Relaxed structures: HfZrSnS6

Sheets with different numbers of (0001) layers were taken from layered HfZrSnS6, stacked as in the bulk. Each sheet stands free in vacuum, and its atoms and in-plane lattice relaxed.

HfZrSnS6 (R3), relaxed in HSE06+D3 (VASP):
{"group": "R3", "cell": {"a": 6.32, "c": 18.227}, "sites": [["Hf", "3a", 0, 0, 0.9999], ["S", "9b", 0.0029, 0.3354, 0.5873], ["S", "9b", 0.0036, 0.6679, 0.746], ["Sn", "3a", 0, 0, 0.6666], ["Zr", "3a", 0, 0, 0.3335]]}

HfZrSnS6 (R3), relaxed in rVV10 (our DFT code):
{"group": "R3", "cell": {"a": 6.428, "c": 17.641}, "sites": [["Hf", "3a", 0, 0, 0.9997], ["S", "9b", 0.0022, 0.3384, 0.5831], ["S", "9b", 0.0023, 0.6724, 0.0835], ["Sn", "3a", 0, 0, 0.6667], ["Zr", "3a", 0, 0, 0.3337]]}

HfZrSnS6 (R3), relaxed in r2SCAN+D3(BJ)+SOC (our DFT code):
{"group": "R3", "cell": {"a": 6.341, "c": 17.775}, "sites": [["Hf", "3a", 0, 0, 0.0002], ["S", "9b", 0.0007, 0.3312, 0.0816], ["S", "9b", 0.0011, 0.6705, 0.9184], ["Sn", "3a", 0, 0, 0.3333], ["Zr", "3a", 0, 0, 0.6664]]}

A sheet of HfZrSnS6 (R3), 1 layer, relaxed in HSE06+D3 (VASP):
9
Lattice="6.3263 0 0 -3.1631 5.4787 0 0 0 15.9467" pbc="T T F"
S 2.092 0.006 6.525
S 5.275 1.808 6.525
S 2.123 3.664 6.525
Hf 0 0 7.973
Sn 3.163 1.826 7.973
Zr 0 3.652 7.973
S 4.234 0.006 9.422
S 1.051 1.808 9.422
S 4.204 3.664 9.422

A sheet of HfZrSnS6 (R3), 1 layer, relaxed in rVV10 (our DFT code):
9
Lattice="6.4247 0 0 -3.2124 5.564 0 0 0 15.9467" pbc="T T F"
S -1.048 1.839 6.5
S 2.144 3.737 6.5
S -1.096 5.552 6.5
Hf 0 0 7.973
Sn 3.212 1.855 7.973
Zr 0 3.709 7.974
S 1.048 1.839 9.447
S -2.144 3.737 9.447
S 1.096 5.552 9.447

A sheet of HfZrSnS6 (R3), 1 layer, relaxed in r2SCAN+D3(BJ) (our DFT code):
9
Lattice="6.3499 0 0 -3.1749 5.4991 0 0 0 15.9467" pbc="T T F"
S 2.099 0.006 6.522
S 5.295 1.815 6.522
S 2.13 3.678 6.522
Hf 0 0 7.973
Sn 3.175 1.833 7.973
Zr 0 3.666 7.973
S 4.251 0.006 9.425
S 1.054 1.815 9.425
S 4.22 3.678 9.425

A sheet of HfZrSnS6 (R3), 1 layer, relaxed in r2SCAN+D3(BJ)+SOC (our DFT code):
9
Lattice="6.3482 0 0 -3.1741 5.4977 0 0 0 15.9467" pbc="T T F"
S 2.098 0.006 6.522
S 5.294 1.814 6.522
S 2.13 3.678 6.522
Hf 0 0 7.973
Sn 3.174 1.833 7.973
Zr 0 3.665 7.973
S 4.25 0.006 9.424
S 1.054 1.814 9.424
S 4.218 3.678 9.424

A sheet of HfZrSnS6 (R3), 2 layers, relaxed in HSE06+D3 (VASP):
18
Lattice="6.3239 0 0 -3.1619 5.4766 0 0 0 21.8283" pbc="T T F"
S 2.092 0.006 6.402
S 5.273 1.808 6.402
S 2.121 3.662 6.402
Sn 3.162 1.826 7.849
Hf 0 0 7.85
Zr 0 3.651 7.854
S 4.234 0.006 9.297
S 1.051 1.807 9.297
S 4.202 3.663 9.297
S 2.121 0.012 12.531
S 5.253 1.831 12.531
S 2.112 3.634 12.531
Zr 0 0 13.978
Hf 3.162 1.826 13.976
Sn 0 3.651 13.978
S 4.201 0.011 15.426
S 1.071 1.833 15.426
S 4.213 3.632 15.426

A sheet of HfZrSnS6 (R3), 2 layers, relaxed in rVV10 (our DFT code):
18
Lattice="6.4255 0 0 -3.2127 5.5646 0 0 0 21.8283" pbc="T T F"
S -1.047 1.841 6.489
S 2.142 3.737 6.489
S -1.094 5.551 6.489
Hf 0 0 7.959
Sn 3.213 1.855 7.955
Zr 0 3.71 7.973
S 1.046 1.836 9.436
S -2.146 3.74 9.436
S 1.099 5.553 9.436
S 2.142 0.028 12.392
S 5.33 1.841 12.392
S 2.166 3.696 12.392
Zr 0 0 13.864
Hf 3.213 1.855 13.862
Sn 0 3.71 13.873
S 4.28 0.029 15.339
S 1.098 1.843 15.339
S 4.26 3.692 15.339

A sheet of HfZrSnS6 (R3), 2 layers, relaxed in r2SCAN+D3(BJ) (our DFT code):
18
Lattice="6.3462 0 0 -3.1731 5.496 0 0 0 21.8283" pbc="T T F"
S 2.1 0.003 6.491
S 5.294 1.817 6.491
S 2.126 3.676 6.491
Hf 0 0 7.94
Sn 3.173 1.832 7.934
Zr 0 3.664 7.954
S 4.251 0.007 9.393
S 1.054 1.811 9.393
S 4.215 3.677 9.393
S 2.129 0.011 12.436
S 5.272 1.838 12.436
S 2.118 3.646 12.436
Zr 0 0 13.878
Hf 3.173 1.832 13.884
Sn 0 3.664 13.895
S 4.218 0.014 15.338
S 1.076 1.836 15.338
S 4.225 3.646 15.338

A sheet of HfZrSnS6 (R3), 2 layers, relaxed in r2SCAN+D3(BJ)+SOC (our DFT code):
18
Lattice="6.3446 0 0 -3.1723 5.4946 0 0 0 21.8283" pbc="T T F"
S 2.098 0.003 6.49
S 5.293 1.816 6.49
S 2.126 3.676 6.49
Hf 0 0 7.939
Sn 3.172 1.832 7.933
Zr 0 3.663 7.953
S 4.25 0.008 9.391
S 1.054 1.81 9.391
S 4.213 3.677 9.391
S 2.129 0.012 12.437
S 5.27 1.838 12.437
S 2.118 3.645 12.437
Zr 0 0 13.88
Hf 3.172 1.832 13.885
Sn 0 3.663 13.896
S 4.217 0.014 15.339
S 1.076 1.836 15.339
S 4.224 3.644 15.339

A sheet of HfZrSnS6 (R3), 3 layers, relaxed in HSE06+D3 (VASP):
27
Lattice="6.3223 0 0 -3.1611 5.4752 0 0 0 27.71" pbc="T T F"
S 2.091 0.004 6.281
S 5.273 1.809 6.281
S 2.119 3.662 6.281
Hf 0 0 7.73
Sn 3.161 1.825 7.723
Zr 0 3.65 7.737
S 4.233 0.008 9.177
S 1.052 1.806 9.177
S 4.199 3.662 9.177
S 2.12 0.011 12.409
S 5.253 1.83 12.409
S 2.111 3.634 12.409
Zr 0 0 13.858
Hf 3.161 1.825 13.852
Sn 0 3.65 13.855
S 4.2 0.013 15.301
S 1.072 1.832 15.301
S 4.211 3.631 15.301
S -1.04 1.836 18.533
S 2.091 3.657 18.533
S -1.052 5.458 18.533
Sn 0 0 19.987
Zr 3.161 1.825 19.976
Hf 0 3.65 19.978
S 1.041 1.838 21.43
S -2.09 3.655 21.43
S 1.049 5.457 21.43

A sheet of HfZrSnS6 (R3), 3 layers, relaxed in rVV10 (our DFT code):
27
Lattice="6.4276 0 0 -3.2138 5.5664 0 0 0 27.71" pbc="T T F"
S -1.048 1.842 6.503
S 2.142 3.738 6.503
S -1.094 5.553 6.503
Hf 0 0 7.972
Sn 3.214 1.855 7.97
Zr 0 3.711 7.987
S 1.046 1.837 9.45
S -2.146 3.743 9.45
S 1.1 5.554 9.45
S 2.14 0.028 12.382
S 5.333 1.839 12.382
S 2.168 3.699 12.382
Hf 3.214 1.855 13.849
Zr 0 0 13.862
Sn 0 3.711 13.855
S 4.281 0.032 15.328
S 1.101 1.843 15.328
S 4.259 3.691 15.328
S -1.072 1.885 18.26
S 2.117 3.696 18.26
S -1.046 5.552 18.26
Sn 0 0 19.739
Zr 3.214 1.855 19.732
Hf 0 3.711 19.731
S 1.068 1.884 21.207
S -2.116 3.699 21.207
S 1.048 5.549 21.207

A sheet of HfZrSnS6 (R3), 3 layers, relaxed in r2SCAN+D3(BJ) (our DFT code):
27
Lattice="6.3445 0 0 -3.1723 5.4945 0 0 0 27.71" pbc="T T F"
S 2.098 0.002 6.486
S 5.293 1.816 6.486
S 2.125 3.676 6.486
Hf 0 0 7.937
Sn 3.172 1.832 7.927
Zr 0 3.663 7.951
S 4.249 0.008 9.388
S 1.054 1.811 9.388
S 4.213 3.676 9.388
S 2.125 0.011 12.406
S 5.272 1.835 12.406
S 2.119 3.648 12.406
Zr 0 0 13.859
Hf 3.172 1.832 13.85
Sn 0 3.663 13.856
S 4.214 0.015 15.304
S 1.078 1.837 15.304
S 4.224 3.642 15.304
S -1.044 1.842 18.322
S 2.099 3.669 18.322
S -1.055 5.477 18.322
Sn 0 0 19.784
Zr 3.172 1.832 19.764
Hf 0 3.663 19.769
S 1.045 1.846 21.224
S -2.096 3.667 21.224
S 1.051 5.476 21.224

A sheet of HfZrSnS6 (R3), 3 layers, relaxed in r2SCAN+D3(BJ)+SOC (our DFT code):
27
Lattice="6.3433 0 0 -3.1717 5.4935 0 0 0 27.71" pbc="T T F"
S 2.098 0.003 6.467
S 5.292 1.815 6.467
S 2.126 3.675 6.467
Hf 0 0 7.916
Sn 3.172 1.831 7.91
Zr 0 3.662 7.93
S 4.249 0.008 9.368
S 1.054 1.81 9.368
S 4.212 3.676 9.368
S 2.126 0.012 12.405
S 5.27 1.835 12.405
S 2.119 3.647 12.405
Zr 0 0 13.859
Hf 3.172 1.831 13.851
Sn 0 3.662 13.856
S 4.213 0.015 15.305
S 1.078 1.837 15.305
S 4.223 3.641 15.305
S -1.043 1.843 18.341
S 2.097 3.669 18.341
S -1.054 5.475 18.341
Sn 0 0 19.801
Zr 3.172 1.831 19.785
Hf 0 3.662 19.789
S 1.044 1.846 21.243
S -2.095 3.667 21.243
S 1.051 5.475 21.243
